CuZn2Ge (P63/mmc)

CuZn2Ge was derived from IrZn2Ge (P63/mmc) by replacing Ir by Cu.

How was it computed?
r2SCAN: meta-GGA DFT (VASP), gave the structure
PBEsol: plane-wave DFT (VASP), relaxed for itself
MACE-MPA-0: machine-learned potential, relaxed for itself

Computing times, on virtual CPUs of a shared Intel Xeon server
Method | k-points | One run
r2SCAN (VASP) | 11×11×5 | not given
r2SCAN (GPAW) | 11×11×5 | 1.9 min on 8 CPUs
PBEsol (VASP) | 11×11×5 | not given
rMS-RPBEl (VASP) | 11×11×5 | not given
MACE-MPA-0 | n/a | under 1 s on 1 CPU
One run is the wall time to compute the 8-atom cell from scratch, at fixed geometry with those k-points, plus any analysis of its bands, orbitals and charges, which differs between methods.

A machine-learned potential finds that this structure, once disturbed, distorts and gains at least 71 meV per atom. The density of states is a broadened average over interpolated bands, and can be 20% or more from the value at the Fermi level itself.

What does the calculation predict?
Formation energy (eV/atom): r2SCAN gives 0.154, PBEsol gives 0.106, MACE-MPA-0 gives 0.084
Volume per atom (Å³): r2SCAN gives 15.11, PBEsol gives 14.91, MACE-MPA-0 gives 15.63
Bulk modulus (GPa): MACE-MPA-0 gives 84
Density of states at E_F (states/eV per atom): r2SCAN gives 0.32, PBEsol gives 0.35

It has no band gap in r2SCAN.

What is known of its stability?
At 0 K, MACE-MPA-0 finds it unstable, with imaginary vibration in a supercell of 32 atoms (down to 46i cm⁻¹). In r2SCAN it is unstable against its elements.

Where are the atoms?
Hexagonal, P63/mmc (No. 194), with a = 4.181 Å, c = 7.982 Å
Zn 4f (2/3, 1/3, 0.071)
Ge 2b (0, 0, 1/4)
Cu 2c (1/3, 2/3, 1/4)